Relaxed structures: CdHgI4

Biaxial strain was applied to CdHgI4 in the (001) plane. Positive strain is tensile. The atoms and the rest of the lattice relaxed, so that the only stress is the imposed one.

CdHgI4 (P-4m2), -0.75% biaxial strain in the (001) plane, relaxed in PBE+D3(BJ) (VASP):
{"group": "P-4m2", "cell": {"a": 4.367, "c": 12.602}, "sites": [["Cd", "1b", 0.5, 0.5, 0], ["Hg", "1d", 0, 0, 0.5], ["I", "2g", 0, 0.5, 0.3567], ["I", "2g", 0, 0.5, 0.8592]]}

CdHgI4 (P-4m2), -1.5% biaxial strain in the (001) plane, relaxed in PBE+D3(BJ) (VASP):
{"group": "P-4m2", "cell": {"a": 4.334, "c": 12.729}, "sites": [["Cd", "1b", 0.5, 0.5, 0], ["Hg", "1d", 0, 0, 0.5], ["I", "2g", 0, 0.5, 0.3569], ["I", "2g", 0, 0.5, 0.8593]]}

CdHgI4 (P-4m2), -2.25% biaxial strain in the (001) plane, relaxed in PBE+D3(BJ) (VASP):
{"group": "P-4m2", "cell": {"a": 4.301, "c": 12.853}, "sites": [["Cd", "1b", 0.5, 0.5, 0], ["Hg", "1d", 0, 0, 0.5], ["I", "2g", 0, 0.5, 0.3571], ["I", "2g", 0, 0.5, 0.8595]]}

CdHgI4 (P-4m2), -2.25% biaxial strain in the (001) plane, other dimensions held, relaxed in PBE+D3(BJ) (VASP):
{"group": "P-4m2", "cell": {"a": 4.301, "c": 12.474}, "sites": [["Cd", "1b", 0.5, 0.5, 0], ["Hg", "1d", 0, 0, 0.5], ["I", "2g", 0, 0.5, 0.3538], ["I", "2g", 0, 0.5, 0.8563]]}
